Relaxed structures: Hf2CuGe

The outermost plane of Cu on both faces of a (010) film of Hf2CuGe was replaced by Ni, Zn or Au. The film has 16 atoms in its cell. They relaxed, at the in-plane lattice that an earlier step gave it.

A (010) film of Hf2CuGe, about 8 Å thick (on the ordered crystal's own axes), relaxed in PBEsol:
16
Lattice="7.4346 0 0 -1.8456 4.9773 0 0 0 18.607" pbc="T T F"
Ge 4.748 3.18 6.316
Cu 0.923 3.319 6.513
Hf 6.352 0.93 6.705
Hf 2.93 1.032 6.733
Ge 0.905 1.667 8.324
Cu 4.652 1.827 8.4
Hf -0.877 3.935 8.398
Hf 2.76 3.951 8.39
Hf 2.829 1.026 10.217
Hf 6.466 1.042 10.209
Cu 0.937 3.15 10.207
Ge 4.684 3.31 10.283
Hf 2.659 3.946 11.874
Hf -0.763 4.047 11.902
Cu 4.666 1.658 12.094
Ge 0.841 1.797 12.291

A (010) film of Hf2CuGe, about 8 Å thick (on the ordered crystal's own axes), relaxed in r2SCAN:
16
Lattice="7.4346 0 0 -1.8456 4.9773 0 0 0 18.607" pbc="T T F"
Ge 4.781 3.188 6.276
Cu 0.915 3.343 6.495
Hf 6.346 0.93 6.673
Hf 2.942 1.053 6.711
Ge 0.903 1.67 8.301
Cu 4.652 1.835 8.393
Hf -0.879 3.932 8.4
Hf 2.76 3.945 8.383
Hf 2.829 1.032 10.224
Hf 6.468 1.045 10.207
Cu 0.937 3.142 10.214
Ge 4.686 3.307 10.306
Hf 2.647 3.925 11.896
Hf -0.757 4.047 11.934
Cu 4.674 1.635 12.112
Ge 0.808 1.79 12.331

A (010) film of Hf2CuGe, about 8 Å thick (on the ordered crystal's own axes), with Ni for the outermost Cu, relaxed in PBEsol:
16
Lattice="7.4346 0 0 -1.8456 4.9773 0 0 0 18.9768" pbc="T T F"
Ge 4.713 3.197 6.484
Ni 0.96 3.311 6.807
Hf 2.844 1.012 6.882
Hf 6.428 0.983 6.887
Cu 4.635 1.799 8.522
Hf -0.833 3.905 8.548
Hf 2.727 3.93 8.527
Ge 0.924 1.651 8.583
Hf 2.862 1.047 10.449
Hf 6.422 1.072 10.428
Ge 4.665 3.327 10.394
Cu 0.954 3.179 10.455
Hf -0.839 3.995 12.09
Hf 2.745 3.965 12.095
Ni 4.629 1.667 12.169
Ge 0.876 1.78 12.493

A (010) film of Hf2CuGe, about 8 Å thick (on the ordered crystal's own axes), with Ni for the outermost Cu, relaxed in r2SCAN:
16
Lattice="7.4346 0 0 -1.8456 4.9773 0 0 0 18.9768" pbc="T T F"
Ge 4.73 3.201 6.45
Hf 2.833 1.04 6.849
Ni 0.955 3.318 6.787
Hf 6.445 0.995 6.854
Cu 4.636 1.796 8.501
Hf -0.832 3.903 8.546
Hf 2.725 3.927 8.513
Ge 0.926 1.653 8.583
Hf 6.421 1.074 10.43
Ge 4.663 3.324 10.394
Hf 2.864 1.051 10.464
Cu 0.953 3.182 10.476
Hf 2.756 3.937 12.128
Hf -0.856 3.982 12.123
Ni 4.634 1.66 12.19
Ge 0.859 1.776 12.527

A (010) film of Hf2CuGe, about 8 Å thick (on the ordered crystal's own axes), with Zn for the outermost Cu, relaxed in PBEsol:
16
Lattice="7.4346 0 0 -1.8456 4.9773 0 0 0 18.9768" pbc="T T F"
Zn 0.884 3.214 6.44
Ge 4.76 3.185 6.504
Hf 6.454 0.943 6.843
Hf 2.864 1.082 6.885
Cu 4.665 1.78 8.531
Ge 0.908 1.714 8.57
Hf -0.864 3.966 8.587
Hf 2.746 3.962 8.563
Hf 2.843 1.015 10.413
Hf 6.453 1.012 10.389
Cu 0.924 3.198 10.446
Ge 4.681 3.263 10.407
Hf 2.725 3.895 12.092
Hf -0.865 4.034 12.134
Ge 0.829 1.792 12.473
Zn 4.705 1.763 12.537

A (010) film of Hf2CuGe, about 8 Å thick (on the ordered crystal's own axes), with Zn for the outermost Cu, relaxed in r2SCAN:
16
Lattice="7.4346 0 0 -1.8456 4.9773 0 0 0 18.9768" pbc="T T F"
Zn 0.878 3.208 6.386
Ge 4.781 3.193 6.476
Hf 6.488 0.958 6.791
Hf 2.837 1.111 6.85
Cu 4.667 1.77 8.499
Ge 0.906 1.728 8.578
Hf -0.858 3.968 8.585
Hf 2.741 3.96 8.557
Hf 2.848 1.017 10.419
Hf 6.447 1.009 10.391
Ge 4.683 3.249 10.399
Cu 0.922 3.207 10.478
Hf 2.752 3.866 12.127
Hf -0.899 4.019 12.186
Ge 0.808 1.784 12.501
Zn 4.711 1.769 12.591

A (010) film of Hf2CuGe, about 8 Å thick (on the ordered crystal's own axes), with Au for the outermost Cu, relaxed in PBEsol:
16
Lattice="7.4346 0 0 -1.8456 4.9773 0 0 0 18.9768" pbc="T T F"
Ge 4.713 3.218 6.509
Au 0.914 3.328 6.451
Hf 2.836 1.112 6.837
Hf 6.447 0.992 6.865
Cu 4.644 1.806 8.529
Ge 0.93 1.644 8.606
Hf -0.852 3.926 8.587
Hf 2.73 3.986 8.565
Hf 2.859 0.992 10.412
Hf 6.441 1.051 10.39
Cu 0.945 3.171 10.448
Ge 4.659 3.334 10.371
Hf 2.753 3.865 12.14
Hf -0.858 3.985 12.112
Au 4.675 1.649 12.525
Ge 0.876 1.759 12.467

A (010) film of Hf2CuGe, about 8 Å thick (on the ordered crystal's own axes), with Au for the outermost Cu, relaxed in r2SCAN:
16
Lattice="7.4346 0 0 -1.8456 4.9773 0 0 0 18.9768" pbc="T T F"
Au 0.912 3.343 6.39
Ge 4.715 3.238 6.479
Hf 6.474 1.015 6.821
Hf 2.817 1.149 6.806
Cu 4.65 1.804 8.5
Ge 0.929 1.65 8.613
Hf -0.844 3.928 8.581
Hf 2.721 3.985 8.559
Hf 2.868 0.992 10.418
Hf 6.433 1.049 10.396
Ge 4.66 3.328 10.364
Cu 0.939 3.173 10.477
Hf 2.772 3.829 12.171
Hf -0.885 3.963 12.156
Ge 0.874 1.74 12.497
Au 4.677 1.635 12.587
